Relaxed structures: TlAs

The outermost plane of As on both faces of a (110) film of TlAs was replaced by P or Bi. The film has 8 atoms in its cell. They relaxed, at the in-plane lattice that an earlier step gave it.

A (110) film of TlAs, about 9 Å thick, relaxed in PBE (GPAW):
8
Lattice="6.3412 0 0 0 4.4839 0 0 0 19.7258" pbc="T T F"
As 1.614 0 6.208
Tl 2.905 2.242 7.057
Tl 0.099 0 8.487
As 4.893 2.242 8.896
As 1.722 0 10.829
Tl 3.27 2.242 11.239
Tl 6.076 0 12.669
As 4.785 2.242 13.518

A (110) film of TlAs, about 9 Å thick, with P for the outermost As, relaxed in PBE (GPAW):
8
Lattice="6.3412 0 0 0 4.4839 0 0 0 20.3082" pbc="T T F"
P 1.648 0 6.643
Tl 2.857 2.242 7.37
Tl 0.108 0 8.783
As 4.899 2.242 9.164
As 1.728 0 11.144
Tl 3.279 2.242 11.525
Tl 6.028 0 12.938
P 4.819 2.242 13.665

A (110) film of TlAs, about 9 Å thick, with Bi for the outermost As, relaxed in PBE (GPAW):
8
Lattice="6.3412 0 0 0 4.4839 0 0 0 20.3082" pbc="T T F"
Bi 1.559 0 6.124
Tl 3.036 2.242 7.341
Tl 0.042 0 8.71
As 4.874 2.242 9.283
As 1.703 0 11.025
Tl 3.213 2.242 11.599
Tl 6.207 0 12.967
Bi 4.73 2.242 14.184
